Relaxed structures: Ga4GeSb2Se

In Ga4GeSb2Se, every Ga atom was replaced by Al or In. Each began in the structure of Ga4GeSb2Se, and the atoms and the lattice relaxed within its symmetry.

Ga4GeSb2Se (I-42m), relaxed in PBEsol (our DFT code):
{"group": "I-42m", "cell": {"a": 5.931, "c": 11.874}, "sites": [["Ga", "8i", 0.2404, 0.2404, 0.882], ["Ge", "2a", 0, 0, 0], ["Sb", "4d", 0, 0.5, 0.25], ["Se", "2b", 0, 0, 0.5]]}

Ga4GeSb2Se (I-42m), relaxed in LDA (GPAW):
{"group": "I-42m", "cell": {"a": 5.878, "c": 11.762}, "sites": [["Ga", "8i", 0.2406, 0.2406, 0.8817], ["Ge", "2a", 0, 0, 0], ["Sb", "4d", 0, 0.5, 0.25], ["Se", "2b", 0, 0, 0.5]]}

Ga4GeSb2Se (I-42m), relaxed in vdW-DF2 (VASP):
{"group": "I-42m", "cell": {"a": 6.24, "c": 12.485}, "sites": [["Ga", "8i", 0.2384, 0.2384, 0.8808], ["Ge", "2a", 0, 0, 0], ["Sb", "4d", 0, 0.5, 0.25], ["Se", "2b", 0, 0, 0.5]]}

Ga4GeSb2Se (I-42m), relaxed in HSE06 (our DFT code):
{"group": "I-42m", "cell": {"a": 5.961, "c": 11.942}, "sites": [["Ga", "8i", 0.2397, 0.2397, 0.8815], ["Ge", "2a", 0, 0, 0], ["Sb", "4d", 0, 0.5, 0.25], ["Se", "2b", 0, 0, 0.5]]}

Ga4GeSb2Se (I-42m), relaxed in PBE0 (VASP):
{"group": "I-42m", "cell": {"a": 5.952, "c": 11.928}, "sites": [["Ga", "8i", 0.2396, 0.2396, 0.8815], ["Ge", "2a", 0, 0, 0], ["Sb", "4d", 0, 0.5, 0.25], ["Se", "2b", 0, 0, 0.5]]}

Al4GeSb2Se (I-42m), relaxed in PBEsol (our DFT code):
{"group": "I-42m", "cell": {"a": 5.95, "c": 11.92}, "sites": [["Al", "8i", 0.2418, 0.2418, 0.883], ["Ge", "2a", 0, 0, 0], ["Sb", "4d", 0, 0.5, 0.25], ["Se", "2b", 0, 0, 0.5]]}

Al4GeSb2Se (I-42m), relaxed in LDA (GPAW):
{"group": "I-42m", "cell": {"a": 5.902, "c": 11.823}, "sites": [["Al", "8i", 0.2421, 0.2421, 0.8828], ["Ge", "2a", 0, 0, 0], ["Sb", "4d", 0, 0.5, 0.25], ["Se", "2b", 0, 0, 0.5]]}

Al4GeSb2Se (I-42m), relaxed in HSE06 (our DFT code):
{"group": "I-42m", "cell": {"a": 5.963, "c": 11.956}, "sites": [["Al", "8i", 0.2415, 0.2415, 0.8826], ["Ge", "2a", 0, 0, 0], ["Sb", "4d", 0, 0.5, 0.25], ["Se", "2b", 0, 0, 0.5]]}

Al4GeSb2Se (I-42m), relaxed in PBE0 (VASP):
{"group": "I-42m", "cell": {"a": 5.954, "c": 11.945}, "sites": [["Al", "8i", 0.2416, 0.2416, 0.8827], ["Ge", "2a", 0, 0, 0], ["Sb", "4d", 0, 0.5, 0.25], ["Se", "2b", 0, 0, 0.5]]}

In4GeSb2Se (I-42m), relaxed in LDA (GPAW):
{"group": "I-42m", "cell": {"a": 6.257, "c": 12.553}, "sites": [["Ge", "2a", 0, 0, 0], ["In", "8i", 0.2401, 0.2401, 0.8816], ["Sb", "4d", 0, 0.5, 0.25], ["Se", "2b", 0, 0, 0.5]]}

In4GeSb2Se (I-42m), relaxed in vdW-DF2 (VASP):
{"group": "I-42m", "cell": {"a": 6.668, "c": 13.365}, "sites": [["Ge", "2a", 0, 0, 0], ["In", "8i", 0.2396, 0.2396, 0.8809], ["Sb", "4d", 0, 0.5, 0.25], ["Se", "2b", 0, 0, 0.5]]}

In4GeSb2Se (I-42m), relaxed in HSE06 (our DFT code):
{"group": "I-42m", "cell": {"a": 6.367, "c": 12.769}, "sites": [["Ge", "2a", 0, 0, 0], ["In", "8i", 0.239, 0.239, 0.881], ["Sb", "4d", 0, 0.5, 0.25], ["Se", "2b", 0, 0, 0.5]]}

In4GeSb2Se (I-42m), relaxed in PBE0 (VASP):
{"group": "I-42m", "cell": {"a": 6.357, "c": 12.757}, "sites": [["Ge", "2a", 0, 0, 0], ["In", "8i", 0.2391, 0.2391, 0.8811], ["Sb", "4d", 0, 0.5, 0.25], ["Se", "2b", 0, 0, 0.5]]}

Al4GeSb2Se (I-42m), held on the lattice of Ga4GeSb2Se, relaxed in r2SCAN (our DFT code):
{"group": "I-42m", "cell": {"a": 5.948, "c": 11.909}, "sites": [["Al", "8i", 0.241, 0.241, 0.8829], ["Ge", "2a", 0, 0, 0], ["Sb", "4d", 0, 0.5, 0.25], ["Se", "2b", 0, 0, 0.5]]}

Al4GeSb2Se (I-42m), held on the lattice of Ga4GeSb2Se, relaxed in PBEsol (our DFT code):
{"group": "I-42m", "cell": {"a": 5.931, "c": 11.874}, "sites": [["Al", "8i", 0.242, 0.242, 0.8831], ["Ge", "2a", 0, 0, 0], ["Sb", "4d", 0, 0.5, 0.25], ["Se", "2b", 0, 0, 0.5]]}

Al4GeSb2Se (I-42m), held on the lattice of Ga4GeSb2Se, relaxed in LDA (GPAW):
{"group": "I-42m", "cell": {"a": 5.878, "c": 11.762}, "sites": [["Al", "8i", 0.2423, 0.2423, 0.8829], ["Ge", "2a", 0, 0, 0], ["Sb", "4d", 0, 0.5, 0.25], ["Se", "2b", 0, 0, 0.5]]}

Al4GeSb2Se (I-42m), held on the lattice of Ga4GeSb2Se, relaxed in HSE06 (our DFT code):
{"group": "I-42m", "cell": {"a": 5.961, "c": 11.942}, "sites": [["Al", "8i", 0.2416, 0.2416, 0.8826], ["Ge", "2a", 0, 0, 0], ["Sb", "4d", 0, 0.5, 0.25], ["Se", "2b", 0, 0, 0.5]]}

Al4GeSb2Se (I-42m), held on the lattice of Ga4GeSb2Se, relaxed in PBE0 (VASP):
{"group": "I-42m", "cell": {"a": 5.952, "c": 11.928}, "sites": [["Al", "8i", 0.2416, 0.2416, 0.8828], ["Ge", "2a", 0, 0, 0], ["Sb", "4d", 0, 0.5, 0.25], ["Se", "2b", 0, 0, 0.5]]}
